Relaxed structures: C5H4N2O2

Hydrostatic pressure was applied to C5H4N2O2. The atoms and the lattice relaxed at each pressure.

C5H4N2O2 (P21/m), relaxed in vdW-DF3-opt1 (Quantum ESPRESSO):
{"group": "P2_1/m", "cell": {"a": 5.893, "b": 5.904, "c": 7.41, "beta": 111.51}, "sites": [["C", "2e", 0.0894, 0.25, 0.8344], ["C", "2e", 0.1618, 0.75, 0.4833], ["C", "2e", 0.1973, 0.75, 0.6956], ["C", "2e", 0.3242, 0.75, 0.2339], ["C", "2e", 0.3668, 0.75, 0.4313], ["H", "2e", 0.0424, 0.75, 0.8875], ["H", "2e", 0.273, 0.25, 0.9463], ["H", "2e", 0.448, 0.25, 0.4603], ["H", "2e", 0.4719, 0.75, 0.1786], ["N", "2e", 0.0668, 0.25, 0.6488], ["N", "2e", 0.0961, 0.75, 0.1015], ["O", "2e", 0.0047, 0.25, 0.268], ["O", "2e", 0.4045, 0.75, 0.8198]]}

C5H4N2O2 (P21/m), relaxed in r2SCAN+D3(BJ)-ATM (our DFT code):
{"group": "P2_1/m", "cell": {"a": 5.959, "b": 6.068, "c": 7.429, "beta": 111.44}, "sites": [["C", "2e", 0.0859, 0.25, 0.8327], ["C", "2e", 0.1609, 0.75, 0.482], ["C", "2e", 0.1964, 0.75, 0.6932], ["C", "2e", 0.3196, 0.75, 0.2338], ["C", "2e", 0.3622, 0.75, 0.4299], ["H", "2e", 0.0402, 0.75, 0.8776], ["H", "2e", 0.266, 0.25, 0.9423], ["H", "2e", 0.4566, 0.25, 0.4635], ["H", "2e", 0.4644, 0.75, 0.1792], ["N", "2e", 0.0639, 0.25, 0.6486], ["N", "2e", 0.0956, 0.75, 0.1025], ["O", "2e", 0.0037, 0.25, 0.2715], ["O", "2e", 0.3987, 0.75, 0.8168]]}

C5H4N2O2 (P21/m), relaxed in HSE06+D3(BJ) (our DFT code):
{"group": "P2_1/m", "cell": {"a": 5.982, "b": 6.265, "c": 7.438, "beta": 112.17}, "sites": [["C", "2e", 0.0826, 0.25, 0.8345], ["C", "2e", 0.164, 0.75, 0.4816], ["C", "2e", 0.2002, 0.75, 0.6928], ["C", "2e", 0.3216, 0.75, 0.2357], ["C", "2e", 0.3648, 0.75, 0.4318], ["H", "2e", 0.0437, 0.75, 0.8737], ["H", "2e", 0.2632, 0.25, 0.9453], ["H", "2e", 0.4537, 0.25, 0.46], ["H", "2e", 0.467, 0.75, 0.1833], ["N", "2e", 0.06, 0.25, 0.6508], ["N", "2e", 0.0982, 0.75, 0.1029], ["O", "2e", 0.0014, 0.75, 0.7265], ["O", "2e", 0.402, 0.75, 0.8171]]}

C5H4N2O2 (P21/m), relaxed in LDA (SIESTA) (doubtful: this method may have relaxed the cell to another structure than the given one):
{"group": "P2_1/m", "cell": {"a": 5.719, "b": 5.637, "c": 7.326, "beta": 112.27}, "sites": [["C", "2e", 0.0952, 0.25, 0.833], ["C", "2e", 0.1656, 0.75, 0.493], ["C", "2e", 0.1976, 0.75, 0.7077], ["C", "2e", 0.3385, 0.75, 0.2431], ["C", "2e", 0.382, 0.75, 0.4446], ["H", "2e", 0.0535, 0.75, 0.9271], ["H", "2e", 0.2894, 0.25, 0.9544], ["H", "2e", 0.4206, 0.25, 0.4408], ["H", "2e", 0.4944, 0.75, 0.1868], ["N", "2e", 0.0713, 0.25, 0.6445], ["N", "2e", 0.1006, 0.75, 0.1075], ["O", "2e", 0.0072, 0.25, 0.2568], ["O", "2e", 0.417, 0.75, 0.835]]}

C5H4N2O2 (P21/m), at 1 GPa, relaxed in r2SCAN+D3(BJ)-ATM (our DFT code):
{"group": "P2_1/m", "cell": {"a": 5.836, "b": 5.862, "c": 7.394, "beta": 111.13}, "sites": [["C", "2e", 0.0873, 0.25, 0.8331], ["C", "2e", 0.1635, 0.75, 0.4818], ["C", "2e", 0.1984, 0.75, 0.6931], ["C", "2e", 0.3258, 0.75, 0.2325], ["C", "2e", 0.3689, 0.75, 0.4291], ["H", "2e", 0.0401, 0.75, 0.8797], ["H", "2e", 0.2702, 0.25, 0.9429], ["H", "2e", 0.4466, 0.25, 0.4645], ["H", "2e", 0.4732, 0.75, 0.1771], ["N", "2e", 0.0654, 0.25, 0.6485], ["N", "2e", 0.0979, 0.75, 0.1017], ["O", "2e", 0.0054, 0.25, 0.2709], ["O", "2e", 0.4046, 0.75, 0.8167]]}

C5H4N2O2 (P21/m), at 1 GPa, relaxed in HSE06+D3(BJ) (our DFT code):
{"group": "P2_1/m", "cell": {"a": 5.851, "b": 5.992, "c": 7.4, "beta": 111.75}, "sites": [["C", "2e", 0.0854, 0.25, 0.8337], ["C", "2e", 0.1653, 0.75, 0.4822], ["C", "2e", 0.2011, 0.75, 0.6937], ["C", "2e", 0.3266, 0.75, 0.2349], ["C", "2e", 0.3703, 0.75, 0.4315], ["H", "2e", 0.0421, 0.75, 0.8768], ["H", "2e", 0.2688, 0.25, 0.9445], ["H", "2e", 0.4449, 0.25, 0.4608], ["H", "2e", 0.4746, 0.75, 0.1814], ["N", "2e", 0.0628, 0.25, 0.6495], ["N", "2e", 0.0992, 0.75, 0.1028], ["O", "2e", 0.0015, 0.25, 0.2717], ["O", "2e", 0.4067, 0.75, 0.8176]]}

C5H4N2O2 (P21/m), at 2 GPa, relaxed in r2SCAN+D3(BJ) (our DFT code):
{"group": "P2_1/m", "cell": {"a": 5.743, "b": 5.697, "c": 7.36, "beta": 110.94}, "sites": [["C", "2e", 0.0879, 0.25, 0.8333], ["C", "2e", 0.1661, 0.75, 0.4822], ["C", "2e", 0.2004, 0.75, 0.6936], ["C", "2e", 0.3313, 0.75, 0.2319], ["C", "2e", 0.3748, 0.75, 0.4292], ["H", "2e", 0.0405, 0.75, 0.8821], ["H", "2e", 0.273, 0.25, 0.9436], ["H", "2e", 0.4381, 0.25, 0.4644], ["H", "2e", 0.4805, 0.75, 0.1758], ["N", "2e", 0.0659, 0.25, 0.6481], ["N", "2e", 0.1002, 0.75, 0.1012], ["O", "2e", 0.0064, 0.25, 0.2701], ["O", "2e", 0.4096, 0.75, 0.8175]]}

C5H4N2O2 (P21/m), at 2 GPa, relaxed in rVV10 (our DFT code):
{"group": "P2_1/m", "cell": {"a": 5.76, "b": 5.729, "c": 7.433, "beta": 111.27}, "sites": [["C", "2e", 0.0855, 0.25, 0.8331], ["C", "2e", 0.1714, 0.75, 0.4828], ["C", "2e", 0.2069, 0.75, 0.6935], ["C", "2e", 0.3362, 0.75, 0.2331], ["C", "2e", 0.3805, 0.75, 0.4299], ["H", "2e", 0.0449, 0.75, 0.882], ["H", "2e", 0.2719, 0.25, 0.9434], ["H", "2e", 0.4309, 0.25, 0.4637], ["H", "2e", 0.486, 0.75, 0.1777], ["N", "2e", 0.0625, 0.25, 0.648], ["N", "2e", 0.1033, 0.75, 0.1016], ["O", "2e", 0.0019, 0.25, 0.2704], ["O", "2e", 0.4183, 0.75, 0.8181]]}

C5H4N2O2 (P21/m), at 2 GPa, relaxed in r2SCAN+D3(BJ)-ATM (our DFT code):
{"group": "P2_1/m", "cell": {"a": 5.757, "b": 5.721, "c": 7.364, "beta": 110.97}, "sites": [["C", "2e", 0.0887, 0.25, 0.8335], ["C", "2e", 0.1648, 0.75, 0.4819], ["C", "2e", 0.1992, 0.75, 0.6934], ["C", "2e", 0.3296, 0.75, 0.2318], ["C", "2e", 0.373, 0.75, 0.429], ["H", "2e", 0.0396, 0.75, 0.8818], ["H", "2e", 0.2734, 0.25, 0.9437], ["H", "2e", 0.4404, 0.25, 0.4646], ["H", "2e", 0.4784, 0.75, 0.1758], ["N", "2e", 0.0667, 0.25, 0.6484], ["N", "2e", 0.0989, 0.75, 0.101], ["O", "2e", 0.0071, 0.25, 0.2703], ["O", "2e", 0.4079, 0.75, 0.8173]]}

C5H4N2O2 (P21/m), at 2 GPa, relaxed in HSE06+D3(BJ) (our DFT code):
{"group": "P2_1/m", "cell": {"a": 5.761, "b": 5.822, "c": 7.368, "beta": 111.47}, "sites": [["C", "2e", 0.087, 0.25, 0.8337], ["C", "2e", 0.1668, 0.75, 0.4823], ["C", "2e", 0.202, 0.75, 0.6939], ["C", "2e", 0.3305, 0.75, 0.2337], ["C", "2e", 0.3747, 0.75, 0.4309], ["H", "2e", 0.0413, 0.75, 0.8789], ["H", "2e", 0.2725, 0.25, 0.9447], ["H", "2e", 0.4381, 0.25, 0.4618], ["H", "2e", 0.4801, 0.75, 0.1793], ["N", "2e", 0.0643, 0.25, 0.649], ["N", "2e", 0.1002, 0.75, 0.1022], ["O", "2e", 0.0033, 0.25, 0.2709], ["O", "2e", 0.4104, 0.75, 0.8177]]}

C5H4N2O2 (P21/m), at 4 GPa, relaxed in r2SCAN+D3(BJ) (our DFT code):
{"group": "P2_1/m", "cell": {"a": 5.634, "b": 5.51, "c": 7.311, "beta": 110.71}, "sites": [["C", "2e", 0.0905, 0.25, 0.834], ["C", "2e", 0.1673, 0.75, 0.4823], ["C", "2e", 0.2007, 0.75, 0.6941], ["C", "2e", 0.336, 0.75, 0.2307], ["C", "2e", 0.3798, 0.75, 0.4289], ["H", "2e", 0.0394, 0.75, 0.8855], ["H", "2e", 0.2779, 0.25, 0.9451], ["H", "2e", 0.4301, 0.25, 0.4645], ["H", "2e", 0.4869, 0.75, 0.1736], ["N", "2e", 0.0684, 0.25, 0.648], ["N", "2e", 0.1011, 0.75, 0.1001], ["O", "2e", 0.0096, 0.25, 0.2694], ["O", "2e", 0.4135, 0.75, 0.8185]]}

C5H4N2O2 (P21/m), at 4 GPa, relaxed in rVV10 (our DFT code):
{"group": "P2_1/m", "cell": {"a": 5.656, "b": 5.544, "c": 7.38, "beta": 111.02}, "sites": [["C", "2e", 0.0886, 0.25, 0.8339], ["C", "2e", 0.172, 0.75, 0.4829], ["C", "2e", 0.2065, 0.75, 0.6939], ["C", "2e", 0.34, 0.75, 0.2316], ["C", "2e", 0.3848, 0.75, 0.4295], ["H", "2e", 0.0435, 0.75, 0.8861], ["H", "2e", 0.2773, 0.25, 0.945], ["H", "2e", 0.4236, 0.25, 0.4639], ["H", "2e", 0.4914, 0.75, 0.175], ["N", "2e", 0.0654, 0.25, 0.6479], ["N", "2e", 0.1035, 0.75, 0.1004], ["O", "2e", 0.0054, 0.25, 0.2693], ["O", "2e", 0.4216, 0.75, 0.8189]]}

C5H4N2O2 (P21/m), at 4 GPa, relaxed in vdW-DF3-opt1 (Quantum ESPRESSO) (doubtful: this method may have relaxed the cell to another structure than the given one):
{"group": "P2_1/m", "cell": {"a": 5.611, "b": 5.403, "c": 7.307, "beta": 111.34}, "sites": [["C", "2e", 0.0867, 0.25, 0.8306], ["C", "2e", 0.1749, 0.75, 0.4908], ["C", "2e", 0.2027, 0.75, 0.7039], ["C", "2e", 0.3522, 0.75, 0.242], ["C", "2e", 0.3924, 0.75, 0.4405], ["H", "2e", 0.0698, 0.75, 0.9461], ["H", "2e", 0.2759, 0.25, 0.9482], ["H", "2e", 0.4139, 0.25, 0.4491], ["H", "2e", 0.4967, 0.25, 0.8166], ["N", "2e", 0.0633, 0.25, 0.6438], ["N", "2e", 0.1124, 0.75, 0.1101], ["O", "2e", 0.0037, 0.25, 0.2599], ["O", "2e", 0.4247, 0.75, 0.829]]}

C5H4N2O2 (P21/m), at 4 GPa, relaxed in r2SCAN+D3(BJ)-ATM (our DFT code):
{"group": "P2_1/m", "cell": {"a": 5.647, "b": 5.527, "c": 7.314, "beta": 110.74}, "sites": [["C", "2e", 0.091, 0.25, 0.8341], ["C", "2e", 0.1663, 0.75, 0.4822], ["C", "2e", 0.1998, 0.75, 0.694], ["C", "2e", 0.3346, 0.75, 0.2307], ["C", "2e", 0.3785, 0.75, 0.4289], ["H", "2e", 0.0387, 0.75, 0.8854], ["H", "2e", 0.2782, 0.25, 0.9452], ["H", "2e", 0.4318, 0.25, 0.4645], ["H", "2e", 0.4853, 0.75, 0.1736], ["N", "2e", 0.069, 0.25, 0.6482], ["N", "2e", 0.1001, 0.75, 0.1001], ["O", "2e", 0.0101, 0.25, 0.2694], ["O", "2e", 0.4122, 0.75, 0.8184]]}

C5H4N2O2 (P21/m), at 4 GPa, relaxed in HSE06+D3(BJ) (our DFT code):
{"group": "P2_1/m", "cell": {"a": 5.642, "b": 5.596, "c": 7.321, "beta": 111.15}, "sites": [["C", "2e", 0.0908, 0.25, 0.8341], ["C", "2e", 0.1673, 0.75, 0.4823], ["C", "2e", 0.2016, 0.75, 0.694], ["C", "2e", 0.3344, 0.75, 0.2322], ["C", "2e", 0.3793, 0.75, 0.4302], ["H", "2e", 0.0385, 0.75, 0.8813], ["H", "2e", 0.279, 0.25, 0.9456], ["H", "2e", 0.4302, 0.25, 0.4626], ["H", "2e", 0.486, 0.75, 0.1766], ["N", "2e", 0.0679, 0.25, 0.6487], ["N", "2e", 0.1, 0.75, 0.1011], ["O", "2e", 0.0077, 0.25, 0.2704], ["O", "2e", 0.4137, 0.75, 0.8182]]}

C5H4N2O2 (P21/m), at 4 GPa, relaxed in LDA (SIESTA) (doubtful: this method may have relaxed the cell to another structure than the given one):
{"group": "P2_1/m", "cell": {"a": 5.521, "b": 5.273, "c": 7.266, "beta": 111.5}, "sites": [["C", "2e", 0.0998, 0.25, 0.8349], ["C", "2e", 0.1681, 0.75, 0.4897], ["C", "2e", 0.1965, 0.75, 0.7032], ["C", "2e", 0.3463, 0.75, 0.2376], ["C", "2e", 0.3913, 0.75, 0.4399], ["H", "2e", 0.0516, 0.75, 0.9273], ["H", "2e", 0.2981, 0.25, 0.9566], ["H", "2e", 0.4056, 0.25, 0.4467], ["H", "2e", 0.4957, 0.25, 0.822], ["N", "2e", 0.0753, 0.25, 0.6457], ["N", "2e", 0.1018, 0.75, 0.1041], ["O", "2e", 0.0158, 0.25, 0.2615], ["O", "2e", 0.4214, 0.75, 0.8311]]}
